Relaxed structures: InBiS

Sheets with different numbers of (100) layers were taken from layered InBiS, stacked as in the bulk. Indices refer to the conventional cell of the ordered crystal (C2/m). Each sheet stands free in vacuum, and its atoms and in-plane lattice relaxed.

InBiS (C2/m), relaxed in rVV10 (our DFT code):
{"group": "C2/m", "cell": {"a": 12.699, "b": 4.179, "c": 7.831, "beta": 117.91}, "sites": [["Bi", "4i", 0.1493, 0, 0.4414], ["In", "4i", 0.1645, 0, 0.0811], ["S", "4i", 0.1104, 0.5, 0.8529]]}

InBiS (C2/m), relaxed in r2SCAN+D3(BJ)+SOC (our DFT code):
{"group": "C2/m", "cell": {"a": 12.469, "b": 4.103, "c": 7.808, "beta": 115.97}, "sites": [["Bi", "4i", 0.1507, 0, 0.4426], ["In", "4i", 0.1693, 0, 0.0895], ["S", "4i", 0.1126, 0.5, 0.8691]]}

A sheet of InBiS (C2/m), 1 layer, relaxed in HSE06+D3 (VASP):
6
Lattice="4.0634 0 0 0 7.9716 0 0 0 16.1323" pbc="T T F"
S 2.032 6.245 6.512
Bi 0 2.494 6.969
In 0 7.609 7.213
In 2.032 5.312 8.919
Bi 2.032 2.456 9.163
S 0 6.677 9.62

A sheet of InBiS (C2/m), 1 layer, relaxed in rVV10 (our DFT code):
6
Lattice="4.1183 0 0 0 7.781 0 0 0 16.1323" pbc="T T F"
S 2.059 5.95 6.489
Bi 0 2.55 6.945
In 0 7.408 7.087
In 2.059 5.204 9.045
Bi 2.059 2.281 9.187
S 0 6.663 9.644

A sheet of InBiS (C2/m), 1 layer, relaxed in r2SCAN+D3(BJ) (our DFT code):
6
Lattice="4.0647 0 0 0 7.8301 0 0 0 16.1323" pbc="T T F"
S 2.032 6.079 6.51
Bi 0 2.504 6.965
In 0 7.472 7.174
In 2.032 5.22 8.958
Bi 2.032 2.358 9.167
S 0 6.613 9.622

A sheet of InBiS (C2/m), 1 layer, relaxed in r2SCAN+D3(BJ)+SOC (our DFT code):
6
Lattice="4.071 0 0 0 7.8291 0 0 0 16.1323" pbc="T T F"
S 2.035 6.069 6.511
Bi 0 2.505 6.959
In 0 7.463 7.166
In 2.035 5.228 8.966
Bi 2.035 2.356 9.173
S 0 6.621 9.622

A sheet of InBiS (C2/m), 2 layers, relaxed in HSE06+D3 (VASP):
12
Lattice="4.0695 0 0 0 7.9867 0 0 0 21.7411" pbc="T T F"
S 2.035 6.179 6.461
Bi 0 2.414 6.916
In 0 7.553 7.154
In 2.035 5.215 8.838
Bi 2.035 2.369 9.121
S 0 6.59 9.558
S 0 3.329 12.183
Bi 2.035 7.549 12.62
In 2.035 4.703 12.903
In 0 2.365 14.587
Bi 0 7.505 14.825
S 2.035 3.74 15.28

A sheet of InBiS (C2/m), 2 layers, relaxed in rVV10 (our DFT code):
12
Lattice="4.1424 0 0 0 7.831 0 0 0 21.7411" pbc="T T F"
S 2.071 5.994 6.487
Bi 0 2.541 6.943
In 0 7.46 7.076
In 2.071 5.199 9.002
Bi 2.071 2.286 9.2
S 0 6.664 9.634
S 0 3.061 12.107
Bi 2.071 7.439 12.541
In 2.071 4.526 12.739
In 0 2.265 14.665
Bi 0 7.184 14.798
S 2.071 3.731 15.255

A sheet of InBiS (C2/m), 2 layers, relaxed in r2SCAN+D3(BJ) (our DFT code):
12
Lattice="4.0775 0 0 0 7.8302 0 0 0 21.7411" pbc="T T F"
S 2.039 6.029 6.508
Bi 0 2.453 6.946
In 0 7.432 7.151
In 2.039 5.146 8.932
Bi 2.039 2.294 9.161
S 0 6.549 9.606
S 0 3.175 12.135
Bi 2.039 7.43 12.58
In 2.039 4.578 12.809
In 0 2.292 14.59
Bi 0 7.271 14.795
S 2.039 3.695 15.233

A sheet of InBiS (C2/m), 2 layers, relaxed in r2SCAN+D3(BJ)+SOC (our DFT code):
12
Lattice="4.0853 0 0 0 7.8257 0 0 0 21.7411" pbc="T T F"
S 2.043 5.991 6.521
Bi 0 2.431 6.947
In 0 7.395 7.154
In 2.043 5.13 8.957
Bi 2.043 2.265 9.17
S 0 6.535 9.617
S 0 3.184 12.124
Bi 2.043 7.454 12.571
In 2.043 4.589 12.784
In 0 2.324 14.588
Bi 0 7.287 14.794
S 2.043 3.728 15.22

A sheet of InBiS (C2/m), 3 layers, relaxed in HSE06+D3 (VASP):
18
Lattice="4.0735 0 0 0 7.993 0 0 0 27.3499" pbc="T T F"
S 2.037 6.014 6.412
Bi 0 2.24 6.878
In 0 7.385 7.109
In 2.037 5.047 8.787
Bi 2.037 2.201 9.08
S 0 6.417 9.508
S 0 3.249 12.132
Bi 2.037 7.471 12.569
In 2.037 4.634 12.841
In 0 2.262 14.509
Bi 0 7.419 14.781
S 2.037 3.648 15.218
S 2.037 0.479 17.842
Bi 0 4.695 18.27
In 0 1.85 18.563
In 2.037 7.505 20.241
Bi 2.037 4.656 20.472
S 0 0.882 20.938

A sheet of InBiS (C2/m), 3 layers, relaxed in rVV10 (our DFT code):
18
Lattice="4.1512 0 0 0 7.8359 0 0 0 27.3499" pbc="T T F"
S 2.076 5.926 6.462
Bi 0 2.464 6.936
In 0 7.386 7.058
In 2.076 5.129 8.976
Bi 2.076 2.214 9.189
S 0 6.585 9.61
S 0 3.045 12.105
Bi 2.076 7.429 12.54
In 2.076 4.525 12.712
In 0 2.236 14.638
Bi 0 7.168 14.809
S 2.076 3.715 15.245
S 2.076 0.175 17.74
Bi 0 4.546 18.161
In 0 1.631 18.374
In 2.076 7.211 20.292
Bi 2.076 4.297 20.414
S 0 0.835 20.888

A sheet of InBiS (C2/m), 3 layers, relaxed in r2SCAN+D3(BJ) (our DFT code):
18
Lattice="4.0812 0 0 0 7.8353 0 0 0 27.3499" pbc="T T F"
S 2.041 5.864 6.485
Bi 0 2.28 6.937
In 0 7.263 7.135
In 2.041 4.979 8.907
Bi 2.041 2.127 9.149
S 0 6.376 9.585
S 0 3.122 12.13
Bi 2.041 7.379 12.564
In 2.041 4.537 12.787
In 0 2.223 14.563
Bi 0 7.217 14.786
S 2.041 3.638 15.22
S 2.041 0.384 17.765
Bi 0 4.633 18.201
In 0 1.782 18.443
In 2.041 7.333 20.215
Bi 2.041 4.481 20.413
S 0 0.896 20.865

A sheet of InBiS (C2/m), 3 layers, relaxed in r2SCAN+D3(BJ)+SOC (our DFT code):
18
Lattice="4.0896 0 0 0 7.8253 0 0 0 27.3499" pbc="T T F"
S 2.045 5.829 6.509
Bi 0 2.268 6.949
In 0 7.23 7.145
In 2.045 4.968 8.943
Bi 2.045 2.104 9.171
S 0 6.369 9.606
S 0 3.102 12.132
Bi 2.045 7.377 12.559
In 2.045 4.52 12.771
In 0 2.231 14.579
Bi 0 7.2 14.791
S 2.045 3.65 15.218
S 2.045 0.383 17.744
Bi 0 4.647 18.179
In 0 1.783 18.406
In 2.045 7.347 20.205
Bi 2.045 4.483 20.401
S 0 0.923 20.841

A sheet of InBiS (C2/m), 5 layers, relaxed in HSE06+D3 (VASP):
30
Lattice="4.0877 0 0 0 7.9629 0 0 0 38.5675" pbc="T T F"
S 2.044 6.176 6.422
Bi 0 2.429 6.878
In 0 7.544 7.108
In 2.044 5.212 8.798
Bi 2.044 2.363 9.076
S 0 6.579 9.509
S 0 3.199 12.091
Bi 2.044 7.42 12.529
In 2.044 4.581 12.791
In 0 2.211 14.468
Bi 0 7.333 14.737
S 2.044 3.591 15.165
S 2.044 0.22 17.748
Bi 0 4.442 18.18
In 0 1.6 18.443
In 2.044 7.196 20.124
Bi 2.044 4.354 20.387
S 0 0.613 20.82
S 0 5.205 23.402
Bi 2.044 1.463 23.831
In 2.044 6.586 24.099
In 0 4.216 25.776
Bi 0 1.376 26.038
S 2.044 5.598 26.476
S 2.044 2.218 29.058
Bi 0 6.433 29.491
In 0 3.584 29.769
In 2.044 1.252 31.459
Bi 2.044 6.367 31.69
S 0 2.62 32.145

A sheet of InBiS (C2/m), 5 layers, relaxed in rVV10 (our DFT code):
30
Lattice="4.165 0 0 0 7.8321 0 0 0 38.5675" pbc="T T F"
S 2.083 5.976 6.471
Bi 0 2.513 6.938
In 0 7.431 7.065
In 2.083 5.172 8.982
Bi 2.083 2.254 9.187
S 0 6.623 9.614
S 0 3.011 12.09
Bi 2.083 7.392 12.533
In 2.083 4.485 12.697
In 0 2.195 14.62
Bi 0 7.118 14.796
S 2.083 3.667 15.225
S 2.083 0.082 17.716
Bi 0 4.462 18.152
In 0 1.552 18.323
In 2.083 7.1 20.244
Bi 2.083 4.189 20.416
S 0 0.738 20.852
S 0 4.985 23.343
Bi 2.083 1.534 23.771
In 2.083 6.457 23.947
In 0 4.167 25.87
Bi 0 1.259 26.035
S 2.083 5.641 26.478
S 2.083 2.029 28.953
Bi 0 6.397 29.38
In 0 3.48 29.585
In 2.083 1.221 31.502
Bi 2.083 6.139 31.629
S 0 2.676 32.096

A sheet of InBiS (C2/m), 5 layers, relaxed in r2SCAN+D3(BJ) (our DFT code):
30
Lattice="4.0946 0 0 0 7.7921 0 0 0 38.5675" pbc="T T F"
S 2.047 5.98 6.483
Bi 0 2.437 6.927
In 0 7.377 7.119
In 2.047 5.106 8.911
Bi 2.047 2.251 9.135
S 0 6.502 9.574
S 0 3.059 12.111
Bi 2.047 7.32 12.549
In 2.047 4.473 12.752
In 0 2.171 14.551
Bi 0 7.117 14.767
S 2.047 3.583 15.189
S 2.047 0.146 17.745
Bi 0 4.405 18.175
In 0 1.557 18.384
In 2.047 7.05 20.183
Bi 2.047 4.202 20.392
S 0 0.67 20.822
S 0 5.024 23.379
Bi 2.047 1.491 23.801
In 2.047 6.436 24.016
In 0 4.134 25.815
Bi 0 1.288 26.018
S 2.047 5.548 26.456
S 2.047 2.106 28.993
Bi 0 6.356 29.433
In 0 3.501 29.656
In 2.047 1.23 31.449
Bi 2.047 6.171 31.64
S 0 2.628 32.085

A sheet of InBiS (C2/m), 5 layers, relaxed in r2SCAN+D3(BJ)+SOC (our DFT code):
30
Lattice="4.1033 0 0 0 7.7781 0 0 0 38.5675" pbc="T T F"
S 2.052 5.929 6.508
Bi 0 2.413 6.939
In 0 7.328 7.129
In 2.052 5.082 8.95
Bi 2.052 2.214 9.155
S 0 6.48 9.596
S 0 3.034 12.122
Bi 2.052 7.315 12.554
In 2.052 4.452 12.741
In 0 2.18 14.58
Bi 0 7.095 14.779
S 2.052 3.597 15.196
S 2.052 0.125 17.748
Bi 0 4.406 18.171
In 0 1.541 18.364
In 2.052 7.051 20.204
Bi 2.052 4.186 20.396
S 0 0.689 20.82
S 0 4.995 23.372
Bi 2.052 1.497 23.788
In 2.052 6.412 23.988
In 0 4.14 25.826
Bi 0 1.277 26.014
S 2.052 5.558 26.445
S 2.052 2.112 28.971
Bi 0 6.378 29.412
In 0 3.51 29.617
In 2.052 1.264 31.438
Bi 2.052 6.179 31.628
S 0 2.663 32.06
